Crystal record: MoCo3NiSi7 (Pmm2)

The starting structure is that of CoSi2 (Fm-3m), with 1/8 of the Si replaced by Mo and 1/4 of the Co replaced by Ni in one ordered arrangement.

How was it computed?
r2SCAN: meta-GGA DFT (VASP), gave the structure
HSE06: hybrid DFT (VASP), at the r2SCAN geometry
PBEsol: plane-wave DFT (VASP), relaxed for itself
PET-OMat-S: machine-learned potential, relaxed for itself

Computing times, on virtual CPUs of a shared Intel Xeon server
Method | k-points | One run
r2SCAN (VASP) | 9×4×6 | not given
r2SCAN (GPAW) | 9×4×6 | 5.7 min on 8 CPUs
PBEsol (VASP) | 9×4×6 | not given
MS2 (VASP) | 9×4×6 | not given
HSE06 (VASP) | 10×4×6 | not given
PET-OMat-S | n/a | under 1 s on 1 CPU
PBEsol+DMFT (w2dynamics) | 10×6×4 | not given
One run is the wall time to compute the 12-atom cell from scratch, at fixed geometry with those k-points, plus any analysis of its bands, orbitals and charges, which differs between methods. HSE06 (VASP) takes its exact exchange from every second k-point along each axis. DMFT's k-points and times are for primitive cells, which can have fewer atoms, and one run covers its bands and all the iterations of its loop.

The properties listed below are for a state with no moment on Co or Ni. HSE06 tends to make a metal's bands too wide and its moments too large, so a GGA is often nearer to measurement. The density of states is a broadened average over interpolated bands, and can be 20% or more from the value at the Fermi level itself.

Where are the atoms?
The crystal is orthorhombic (Pmm2). Its primitive cell in POSCAR format:
MoCo3NiSi7
1.0
3.7453 0 0
0 7.6843 0
0 0 5.4359
Si Co Ni Mo
7 3 1 1
Direct
0.5 0.7414 0.7476
0.5 0.7385 0.2537
0 0 0.2425
0.5 0.2586 0.7476
0.5 0.2615 0.2537
0 0.5 0.2483
0 0.5 0.7594
0 0.7513 0.0004
0 0.2487 0.0004
0.5 0.5 0.5048
0.5 0 0.4903
0 0 0.7511

What does the calculation predict?
Property | Method and value
Formation energy (eV/atom) | r2SCAN gives −0.342, PBEsol gives −0.475, PET-OMat-S gives −0.363
Volume per atom (Å³) | r2SCAN gives 13.04, PBEsol gives 13.00, PET-OMat-S gives 13.32
Bulk modulus (GPa) | PET-OMat-S gives 163
Density of states within 0.4 eV of E_F (states/eV per atom) | r2SCAN gives 0.26, HSE06 gives 0.19, PBEsol gives 0.30

It has no band gap in r2SCAN, and the states at the Fermi level are mainly Co d and Mo d. It has none in HSE06 either. Dynamical mean-field theory (PBEsol+DMFT in w2dynamics; U = 7.3 eV and J = 0.88 eV on Co d; U = 3.2 eV and J = 0.53 eV on Mo d; U = 8.5 eV and J = 0.93 eV on Ni d) describes the paramagnet at 600 K. Such results depend on U and J. The paramagnet is a Fermi liquid. It has a mass enhancement of 1.1 and no large unscreened d moment.

What is known of its stability?
At 0 K, PET-OMat-S finds no imaginary vibration in a supercell of 48 atoms.